Relaxed structures: Sr2ZrTiO6

Biaxial strain was applied to Sr2ZrTiO6 in the (100) plane. Positive strain is tensile. The atoms and the rest of the lattice relaxed, so that the only stress is the imposed one.

Sr2ZrTiO6 (I4/m), -0.75% biaxial strain in the (100) plane, relaxed in PBEsol (VASP):
{"group": "C2/m", "cell": {"a": 7.935, "b": 8.024, "c": 5.576, "beta": 134.59}, "sites": [["O", "4g", 0, 0.2427, 0], ["O", "4i", 0.1972, 0, 0.9088], ["O", "4i", 0.2128, 0.5, 0.5157], ["Sr", "4h", 0, 0.2494, 0.5], ["Ti", "2a", 0, 0, 0], ["Zr", "2b", 0, 0.5, 0]]}

Sr2ZrTiO6 (I4/m), +0.75% biaxial strain in the (100) plane, relaxed in PBEsol (VASP):
{"group": "C2/m", "cell": {"a": 7.95, "b": 8.145, "c": 5.587, "beta": 134.6}, "sites": [["O", "4g", 0, 0.2432, 0], ["O", "4i", 0.1967, 0, 0.9081], ["O", "4i", 0.2127, 0.5, 0.516], ["Sr", "4h", 0, 0.2493, 0.5], ["Ti", "2a", 0, 0, 0], ["Zr", "2b", 0, 0.5, 0]]}

Sr2ZrTiO6 (I4/m), +1.5% biaxial strain in the (100) plane, relaxed in PBEsol (VASP):
{"group": "C2/m", "cell": {"a": 7.955, "b": 8.206, "c": 5.557, "beta": 134.2}, "sites": [["O", "4g", 0, 0.2435, 0], ["O", "4i", 0.1965, 0, 0.9074], ["O", "4i", 0.2133, 0.5, 0.5167], ["Sr", "4h", 0, 0.2486, 0.5], ["Ti", "2a", 0, 0, 0], ["Zr", "2b", 0, 0.5, 0]]}

Sr2ZrTiO6 (I4/m), +1.5% biaxial strain in the (100) plane, other dimensions held, relaxed in PBEsol (VASP):
{"group": "C2/m", "cell": {"a": 8.006, "b": 8.206, "c": 5.618, "beta": 134.57}, "sites": [["O", "4g", 0, 0.2434, 0], ["O", "4i", 0.1986, 0, 0.9119], ["O", "4i", 0.2146, 0.5, 0.5159], ["Sr", "4h", 0, 0.2492, 0.5], ["Ti", "2a", 0, 0, 0], ["Zr", "2b", 0, 0.5, 0]]}
